Relaxed structures: BaAlGeH

Hydrostatic pressure was applied to BaAlGeH. The atoms and the lattice relaxed at each pressure.

BaAlGeH (P3m1), relaxed in PBE+D3(BJ) (VASP):
{"group": "P3m1", "cell": {"a": 4.339, "c": 5.123}, "sites": [["Al", "1a", 0, 0, 0.6392], ["Ba", "1b", "1/3", "2/3", 0.0988], ["Ge", "1c", "2/3", "1/3", 0.551], ["H", "1a", 0, 0, 0.977]]}

BaAlGeH (P3m1), at 2 GPa, relaxed in PBEsol (Quantum ESPRESSO):
{"group": "P3m1", "cell": {"a": 4.298, "c": 4.985}, "sites": [["Al", "1a", 0, 0, 0.6342], ["Ba", "1b", "1/3", "2/3", 0.0965], ["Ge", "1c", "2/3", "1/3", 0.5529], ["H", "1a", 0, 0, 0.9823]]}

BaAlGeH (P3m1), at 2 GPa, relaxed in PBE+D3(BJ) (VASP):
{"group": "P3m1", "cell": {"a": 4.304, "c": 5.003}, "sites": [["Al", "1a", 0, 0, 0.6365], ["Ba", "1b", "1/3", "2/3", 0.0969], ["Ge", "1c", "2/3", "1/3", 0.5514], ["H", "1a", 0, 0, 0.9813]]}

BaAlGeH (P3m1), at 2 GPa, relaxed in MS2 (GPAW):
{"group": "P3m1", "cell": {"a": 4.314, "c": 5.092}, "sites": [["Al", "1a", 0, 0, 0.639], ["Ba", "1b", "1/3", "2/3", 0.0988], ["Ge", "1c", "2/3", "1/3", 0.5522], ["H", "1a", 0, 0, 0.9761]]}

BaAlGeH (P3m1), at 4 GPa, relaxed in PBEsol (Quantum ESPRESSO):
{"group": "P3m1", "cell": {"a": 4.271, "c": 4.876}, "sites": [["Al", "1a", 0, 0, 0.6311], ["Ba", "1b", "1/3", "2/3", 0.0947], ["Ge", "1c", "2/3", "1/3", 0.5536], ["H", "1a", 0, 0, 0.9865]]}

BaAlGeH (P3m1), at 4 GPa, relaxed in PBE+D3(BJ) (VASP):
{"group": "P3m1", "cell": {"a": 4.276, "c": 4.894}, "sites": [["Al", "1a", 0, 0, 0.6337], ["Ba", "1b", "1/3", "2/3", 0.0951], ["Ge", "1c", "2/3", "1/3", 0.5518], ["H", "1a", 0, 0, 0.9854]]}

BaAlGeH (P3m1), at 4 GPa, relaxed in MS2 (GPAW):
{"group": "P3m1", "cell": {"a": 4.285, "c": 4.986}, "sites": [["Al", "1a", 0, 0, 0.6364], ["Ba", "1b", "1/3", "2/3", 0.0973], ["Ge", "1c", "2/3", "1/3", 0.5526], ["H", "1a", 0, 0, 0.9797]]}

BaAlGeH (P3m1), at 8 GPa, relaxed in PBEsol (Quantum ESPRESSO):
{"group": "P3m1", "cell": {"a": 4.232, "c": 4.683}, "sites": [["Al", "1a", 0, 0, 0.6249], ["Ba", "1b", "1/3", "2/3", 0.0913], ["Ge", "1c", "2/3", "1/3", 0.5549], ["H", "1a", 0, 0, 0.995]]}

BaAlGeH (P3m1), at 8 GPa, relaxed in PBE+D3(BJ) (VASP):
{"group": "P3m1", "cell": {"a": 4.236, "c": 4.698}, "sites": [["Al", "1a", 0, 0, 0.6277], ["Ba", "1b", "1/3", "2/3", 0.0916], ["Ge", "1c", "2/3", "1/3", 0.5529], ["H", "1a", 0, 0, 0.9938]]}

BaAlGeH (P3m1), at 8 GPa, relaxed in MS2 (GPAW):
{"group": "P3m1", "cell": {"a": 4.241, "c": 4.799}, "sites": [["Al", "1a", 0, 0, 0.6316], ["Ba", "1b", "1/3", "2/3", 0.0944], ["Ge", "1c", "2/3", "1/3", 0.5531], ["H", "1a", 0, 0, 0.9869]]}
